CdHg3SeTe3 (Cm)

CdHg3SeTe3 was built from Cd4SeTe3 (Cm; itself made from CdTe by substitution) by replacing 75% of the Cd by Hg in an ordered pattern.

Structure relaxed by r2SCAN in the program VASP. Relaxed separately: PBE (VASP) and the machine-learned potential PET-OMat-S+D3(BJ).

Computing times, on virtual CPUs of a shared server
Method | k-points | One run
r2SCAN (VASP) | 6×6×6 | not given
r2SCAN (GPAW) | 6×6×6 | 9.8 min on 8 CPUs
PBE (VASP) | 6×6×6 | not given
SCAN (VASP) | 6×6×6 | not given
PET-OMat-S+D3(BJ) | n/a | under 1 s on 1 CPU
One run is the wall time to compute the 8-atom cell from scratch, at fixed geometry with those k-points, plus any analysis of its bands, orbitals and charges, which differs between methods.

The crystal is monoclinic (Cm). Its primitive cell in fractional coordinates:
a, b, c = 4.575, 7.915, 8.779 Å; α, β, γ = 63.29°, 105.1°, 90°
Se 0.0619 0.6022 0.1238
Hg 0.9976 0.3429 0.9951
Hg 0.2436 0.4203 0.4871
Hg 0.7491 0.9263 0.4982
Cd 0.5096 0.8085 0.0192
Te 0.8082 0.5276 0.6164
Te 0.3186 0.017 0.6372
Te 0.5615 0.1052 0.1231

Cd has 2 Se at 2.71 and 2 Te at 2.87 Å.

Property | r2SCAN | PBE | PET-OMat-S+D3(BJ)
Formation energy (eV/atom) | −0.297 | −0.244 | −0.173
Volume per atom (Å³) | 33.95 | 35.15 | 33.55
Bulk modulus (GPa) | n/a | n/a | 39

It has no band gap in r2SCAN.

At 0 K, PET-OMat-S+D3(BJ) finds no imaginary vibration in a supercell of 64 atoms. Its r2SCAN energy of mixing from Cd4SeTe3 and Hg4SeTe3 in the Cm structure is −5 meV/atom.